Relaxed structures: Ag9CuIn2Sn4

A uniaxial stress strained Ag9CuIn2Sn4 along [100]. Positive strain is tensile. Indices refer to the conventional cell of the ordered crystal (Cm). The atoms and the rest of the lattice relaxed, so that the only stress is the imposed one.

Ag9CuIn2Sn4 (Cm), relaxed in LAK (VASP):
{"group": "Cm", "cell": {"a": 10.821, "b": 10.182, "c": 6.263, "beta": 90.27}, "sites": [["Ag", "2a", 0.0856, 0, 0.9994], ["Ag", "2a", 0.3327, 0.5, 0.7298], ["Ag", "2a", 0.3332, 0, 0.7499], ["Ag", "4b", 0.1675, 0.2525, 0.2572], ["Ag", "4b", 0.1692, 0.2409, 0.7471], ["Ag", "4b", 0.4131, 0.2539, 0.5018], ["Cu", "2a", 0.3333, 0.5, 0.2538], ["In", "2a", 0.1, 0.5, 0.998], ["In", "2a", 0.3303, 0, 0.2448], ["Sn", "2a", 0.0771, 0, 0.4964], ["Sn", "2a", 0.0897, 0.5, 0.4997], ["Sn", "4b", 0.4092, 0.2708, 0.008]]}

Ag9CuIn2Sn4 (Cm), +1% uniaxial strain along [100], relaxed in PBEsol (VASP):
{"group": "Cm", "cell": {"a": 10.712, "b": 9.61, "c": 5.915, "beta": 92.44}, "sites": [["Ag", "2a", 0.096, 0, 0.987], ["Ag", "2a", 0.33, 0.5, 0.7313], ["Ag", "2a", 0.344, 0, 0.7738], ["Ag", "4b", 0.1666, 0.2523, 0.2483], ["Ag", "4b", 0.1735, 0.2389, 0.7389], ["Ag", "4b", 0.4077, 0.2498, 0.5024], ["Cu", "2a", 0.3266, 0.5, 0.2619], ["In", "2a", 0.105, 0.5, 0.9951], ["In", "2a", 0.3212, 0, 0.2645], ["Sn", "2a", 0.0635, 0, 0.4917], ["Sn", "2a", 0.0864, 0.5, 0.4992], ["Sn", "4b", 0.4158, 0.2737, 0.0081]]}

Ag9CuIn2Sn4 (Cm), +2% uniaxial strain along [100], relaxed in PBEsol (VASP):
{"group": "Cm", "cell": {"a": 10.818, "b": 9.57, "c": 5.902, "beta": 92.78}, "sites": [["Ag", "2a", 0.0977, 0, 0.9851], ["Ag", "2a", 0.3288, 0.5, 0.7318], ["Ag", "2a", 0.3449, 0, 0.777], ["Ag", "4b", 0.1674, 0.2524, 0.2473], ["Ag", "4b", 0.1743, 0.2388, 0.7375], ["Ag", "4b", 0.4066, 0.25, 0.5035], ["Cu", "2a", 0.3256, 0.5, 0.2617], ["In", "2a", 0.1053, 0.5, 0.9939], ["In", "2a", 0.3199, 0, 0.2673], ["Sn", "2a", 0.0619, 0, 0.4901], ["Sn", "2a", 0.0852, 0.5, 0.498], ["Sn", "4b", 0.417, 0.2738, 0.0092]]}

Ag9CuIn2Sn4 (Cm), +3% uniaxial strain along [100], relaxed in PBEsol (VASP):
{"group": "Cm", "cell": {"a": 10.924, "b": 9.525, "c": 5.891, "beta": 93.08}, "sites": [["Ag", "2a", 0.0991, 0, 0.9839], ["Ag", "2a", 0.3275, 0.5, 0.7318], ["Ag", "2a", 0.3456, 0, 0.7795], ["Ag", "4b", 0.1681, 0.2527, 0.2468], ["Ag", "4b", 0.175, 0.2388, 0.7367], ["Ag", "4b", 0.4053, 0.2503, 0.5042], ["Cu", "2a", 0.3253, 0.5, 0.2611], ["In", "2a", 0.1062, 0.5, 0.9929], ["In", "2a", 0.3187, 0, 0.2693], ["Sn", "2a", 0.0605, 0, 0.4892], ["Sn", "2a", 0.0837, 0.5, 0.4969], ["Sn", "4b", 0.4183, 0.2738, 0.01]]}

Ag9CuIn2Sn4 (Cm), +3% uniaxial strain along [100], other dimensions held, relaxed in PBEsol (VASP):
{"group": "Cm", "cell": {"a": 10.924, "b": 9.647, "c": 5.932, "beta": 92.25}, "sites": [["Ag", "2a", 0.1003, 0, 0.9863], ["Ag", "2a", 0.3268, 0.5, 0.7284], ["Ag", "2a", 0.3468, 0, 0.7772], ["Ag", "4b", 0.1664, 0.2521, 0.2489], ["Ag", "4b", 0.1752, 0.238, 0.7387], ["Ag", "4b", 0.4048, 0.2506, 0.5007], ["Cu", "2a", 0.3264, 0.5, 0.2607], ["In", "2a", 0.1072, 0.5, 0.9967], ["In", "2a", 0.3199, 0, 0.2671], ["Sn", "2a", 0.0609, 0, 0.4925], ["Sn", "2a", 0.0836, 0.5, 0.5005], ["Sn", "4b", 0.4176, 0.2759, 0.007]]}
